Ba2CuZn (P63/mmc)

The starting structure is a calculated one from the Open Quantum Materials Database.

r2SCAN: meta-GGA DFT (our DFT code), gave the structure
HSE06: hybrid DFT (our DFT code), at the r2SCAN geometry
PBEsol: plane-wave DFT (our DFT code), relaxed for itself
SevenNet-l3i5: machine-learned potential, relaxed for itself

Computing times, on virtual CPUs of a shared Intel Xeon server
Method | k-points | One run
r2SCAN (our DFT code) | 10×10×2 | 1.9 min on 1 CPU
r2SCAN (VASP) | 10×10×2 | not given
PBEsol (our DFT code) | 10×10×2 | 66 s on 1 CPU
r2SCAN (our DFT code, second run) | 10×10×2 | 87 s on 1 CPU
HSE06 (our DFT code) | 10×10×2 | 1.7 min on 8 CPUs
SevenNet-l3i5 | n/a | under 1 s on 1 CPU
One run is the wall time to compute the 8-atom cell from scratch, at fixed geometry with those k-points, plus any analysis of its bands, orbitals and charges, which differs between methods.

HSE06 tends to make a metal's bands too wide and its moments too large, so a GGA is often nearer to measurement. The density of states is a broadened average over interpolated bands, and can be 20% or more from the value at the Fermi level itself.

The crystal is hexagonal (P63/mmc). Its primitive cell in fractional coordinates:
a, b, c = 4.538, 4.538, 16.913 Å; α, β, γ = 90°, 90°, 120°
Cu 0 0 0.25
Cu 0 0 0.75
Zn 0.3333 0.6667 0.25
Zn 0.6667 0.3333 0.75
Ba 0.3333 0.6667 0.6248
Ba 0.6667 0.3333 0.3752
Ba 0.6667 0.3333 0.1248
Ba 0.3333 0.6667 0.8752

At 0 K, PBEsol finds no imaginary vibration at the zone centre, though SevenNet-l3i5 finds almost no stiffness against one strain.

Formation energy (eV/atom): r2SCAN gives −0.122, PBEsol gives −0.108, SevenNet-l3i5 gives −0.222
Volume per atom (Å³): r2SCAN gives 37.71, PBEsol gives 35.29, SevenNet-l3i5 gives 39.41
Bulk modulus (GPa): PBEsol gives 16
Density of states at E_F (states/eV per atom): r2SCAN gives 0.86, HSE06 gives 0.73, PBEsol gives 0.83
Shear modulus (GPa): PBEsol gives 7
Debye temperature from elasticity (K): PBEsol gives 120
Highest phonon at Γ (cm⁻¹): PBEsol gives 154, SevenNet-l3i5 gives 161

It has no band gap in r2SCAN. It has none in HSE06 either.